Crystal record: BiScSTe2 (R3m)

BiScSTe2 was built from BiSbSTe2 (R3m; itself made from Bi2Te3 by substitution) by replacing Sb by Sc.

Structure relaxed by r2SCAN+D3(BJ) in our DFT code. Relaxed separately: PBE+D3(BJ) (our DFT code).

Computing times, on virtual CPUs of a shared Intel Xeon (Granite Rapids) server
Method | k-points | One run
r2SCAN+D3(BJ) (our DFT code) | 9×9×9 | 3.4 min on 6 CPUs
r2SCAN+D3(BJ) (VASP) | 9×9×9 | not given
PBE+D3(BJ) (our DFT code) | 9×9×9 | 3.5 min on 4 CPUs
One run is the wall time to compute the 10-atom cell from scratch, at fixed geometry with those k-points, plus any analysis of its bands, orbitals and charges, which differs between methods.

The density of states is a broadened average over interpolated bands, and can be 20% or more from the value at the Fermi level itself. Spin-orbit coupling is left out of the properties listed below, though the crystal holds Bi and Te. The formation energy's elemental references include the S8 molecule.

The crystal is trigonal (R3m). Its primitive cell in extended XYZ format, in Å:
10
Lattice="2.0418 3.5365 0 -2.0418 3.5365 0 0 -2.3577 20.1714" pbc="T T T"
S 0 4.715 12.883
S 0 2.358 10.275
Sc 0 4.715 8.747
Sc 0 0 11.901
Te 0 2.358 16.039
Te 0 4.715 20.06
Te 0 0 7.162
Te 0 2.358 3.917
Bi 0 4.715 2.069
Bi 0 0 17.889

Band gap (eV): r2SCAN+D3(BJ) gives 0.11, PBE+D3(BJ) gives 0.00
Formation energy (eV/atom): r2SCAN+D3(BJ) gives −1.012, PBE+D3(BJ) gives −0.891
Volume per atom (Å³): r2SCAN+D3(BJ) gives 29.13, PBE+D3(BJ) gives 27.91
Density of states at E_F (states/eV per atom): PBE+D3(BJ) gives 0.26